Relaxed structures: Ti6CoS2

One point defect at a time was put into Ti6CoS2: S vacancy; Ti vacancy (12-fold site). The perfect cell has 27 atoms. Its lattice was held, and the atoms relaxed.

Ti6CoS2 (P31m), relaxed in r2SCAN:
{"group": "P31m", "cell": {"a": 6.723, "c": 3.303}, "sites": [["Co", "1a", 0, 0, 0.0003], ["S", "2b", "1/3", "2/3", 0.5], ["Ti", "3c", 0, 0.253, 0.5], ["Ti", "3c", 0, 0.5818, 0.9999]]}

Ti6CoS2 (P31m), relaxed in PBEsol:
{"group": "P31m", "cell": {"a": 6.67, "c": 3.265}, "sites": [["Co", "1a", 0, 0, 0.0003], ["S", "2b", "1/3", "2/3", 0.5], ["Ti", "3c", 0, 0.2544, 0.5], ["Ti", "3c", 0, 0.5817, 0.9999]]}

Ti6CoS2 (P31m), relaxed in r2SCAN+rVV10:
{"group": "P31m", "cell": {"a": 6.706, "c": 3.293}, "sites": [["Co", "1a", 0, 0, 0.9997], ["S", "2b", "1/3", "2/3", 0.5], ["Ti", "3c", 0, 0.4181, 0.0001], ["Ti", "3c", 0, 0.7468, 0.5]]}

A neutral S vacancy in Ti6CoS2 (P31m), 27-atom cell, relaxed in r2SCAN:
{"group": "R3", "cell": {"a": 11.644, "c": 9.909}, "sites": [["Co", "9b", 0.0006, 0.662, 0.3334], ["S", "3a", 0, 0, 0.161], ["S", "3a", 0, 0, 0.5065], ["S", "9b", 0.0002, 0.3331, 0.8332], ["Ti", "9b", 0.0557, 0.1936, 0.334], ["Ti", "9b", 0.0567, 0.2022, 0.6589], ["Ti", "9b", 0.0569, 0.2007, 0.0069], ["Ti", "9b", 0.168, 0.7496, 0.1667], ["Ti", "9b", 0.1692, 0.7518, 0.8346], ["Ti", "9b", 0.1738, 0.7485, 0.4987]]}

A neutral S vacancy in Ti6CoS2 (P31m), 27-atom cell, relaxed in PBEsol:
{"group": "R3", "cell": {"a": 11.552, "c": 9.795}, "sites": [["Co", "9b", 0.0006, 0.6625, 0.3334], ["S", "3a", 0, 0, 0.1614], ["S", "3a", 0, 0, 0.5062], ["S", "9b", 0.0003, 0.3328, 0.8332], ["Ti", "9b", 0.0556, 0.1934, 0.334], ["Ti", "9b", 0.0569, 0.2027, 0.6582], ["Ti", "9b", 0.057, 0.2012, 0.0076], ["Ti", "9b", 0.1689, 0.75, 0.1668], ["Ti", "9b", 0.17, 0.7521, 0.8344], ["Ti", "9b", 0.176, 0.7487, 0.4987]]}

A neutral S vacancy in Ti6CoS2 (P31m), 27-atom cell, relaxed in r2SCAN+rVV10:
{"group": "R3", "cell": {"a": 11.616, "c": 9.879}, "sites": [["Co", "9b", 0.0006, 0.6621, 0.3334], ["S", "3a", 0, 0, 0.1612], ["S", "3a", 0, 0, 0.5064], ["S", "9b", 0.0002, 0.3331, 0.8332], ["Ti", "9b", 0.0558, 0.1936, 0.334], ["Ti", "9b", 0.0567, 0.202, 0.659], ["Ti", "9b", 0.0569, 0.2004, 0.0068], ["Ti", "9b", 0.1681, 0.7496, 0.1666], ["Ti", "9b", 0.1693, 0.7518, 0.8346], ["Ti", "9b", 0.1742, 0.7483, 0.4987]]}

A neutral Ti vacancy (12-fold site) in Ti6CoS2 (P31m), 27-atom cell, relaxed in r2SCAN:
26
Lattice="-3.3614 -5.8222 3.3031 6.7229 0 3.3031 -3.3614 5.8222 3.3031" pbc="T T T"
Ti -1.673 0 1.726
Ti -1.391 -2.418 3.3
Co 0.113 0 3.295
Ti 2.917 0 3.255
Ti -1.391 2.418 3.3
Ti -2.515 -4.393 4.873
S 3.363 -1.93 4.944
Ti -1.681 0 4.886
S 3.363 1.93 4.944
Ti -2.515 4.393 4.873
S -0.012 -3.852 4.958
S -3.342 -1.969 4.957
Ti 0.838 -1.428 5.031
Ti 0.838 1.428 5.031
S -3.342 1.969 4.957
S -0.012 3.852 4.958
Ti 1.975 -3.413 6.593
Ti -1.397 -2.424 6.615
Ti 2.786 0 6.616
Ti -1.397 2.424 6.615
Ti 1.975 3.413 6.593
Ti -3.79 0 6.653
Co -0.217 0 6.774
Ti 0.842 -1.474 8.259
Ti 0.842 1.474 8.259
Co -0.19 0 9.765

A neutral Ti vacancy (12-fold site) in Ti6CoS2 (P31m), 27-atom cell, relaxed in PBEsol:
26
Lattice="-3.3349 -5.7762 3.2649 6.6698 0 3.2649 -3.3349 5.7762 3.2649" pbc="T T T"
Ti -1.669 0 1.708
Ti 2.904 0 3.212
Ti -1.378 -2.404 3.264
Co 0.108 0 3.259
Ti -1.378 2.404 3.264
Ti -2.49 -4.352 4.815
Ti -1.677 0 4.83
Ti -2.49 4.352 4.815
S -0.006 -3.827 4.899
S -3.317 -1.954 4.901
S 3.336 -1.913 4.887
S 3.336 1.913 4.887
S -3.317 1.954 4.901
S -0.006 3.827 4.899
Ti 0.836 -1.429 4.974
Ti 0.836 1.429 4.974
Ti 1.958 -3.376 6.524
Ti -1.385 -2.419 6.53
Ti 2.761 0 6.542
Ti -1.385 2.419 6.53
Ti 1.958 3.376 6.524
Ti -3.752 0 6.576
Co -0.225 0 6.7
Ti 0.835 -1.47 8.165
Ti 0.835 1.47 8.165
Co -0.205 0 9.645

A neutral Ti vacancy (12-fold site) in Ti6CoS2 (P31m), 27-atom cell, relaxed in r2SCAN+rVV10:
26
Lattice="-3.3532 -5.8079 3.293 6.7064 0 3.293 -3.3532 5.8079 3.293" pbc="T T T"
Ti -1.669 0 1.721
Ti 2.913 0 3.244
Ti -1.386 -2.412 3.29
Co 0.116 0 3.285
Ti -1.386 2.412 3.29
Ti -2.507 -4.382 4.857
S -0.009 -3.844 4.943
S -3.334 -1.965 4.942
S 3.354 -1.924 4.929
Ti -1.677 0 4.871
S 3.354 1.924 4.929
S -3.334 1.965 4.942
S -0.009 3.844 4.943
Ti -2.507 4.382 4.857
Ti 0.836 -1.425 5.017
Ti 0.836 1.425 5.017
Ti 1.969 -3.405 6.572
Ti -1.394 -2.419 6.596
Ti -3.779 0 6.632
Ti 2.777 0 6.597
Ti -1.394 2.419 6.596
Ti 1.969 3.405 6.572
Co -0.223 0 6.76
Ti 0.84 -1.472 8.234
Ti 0.84 1.472 8.234
Co -0.196 0 9.73
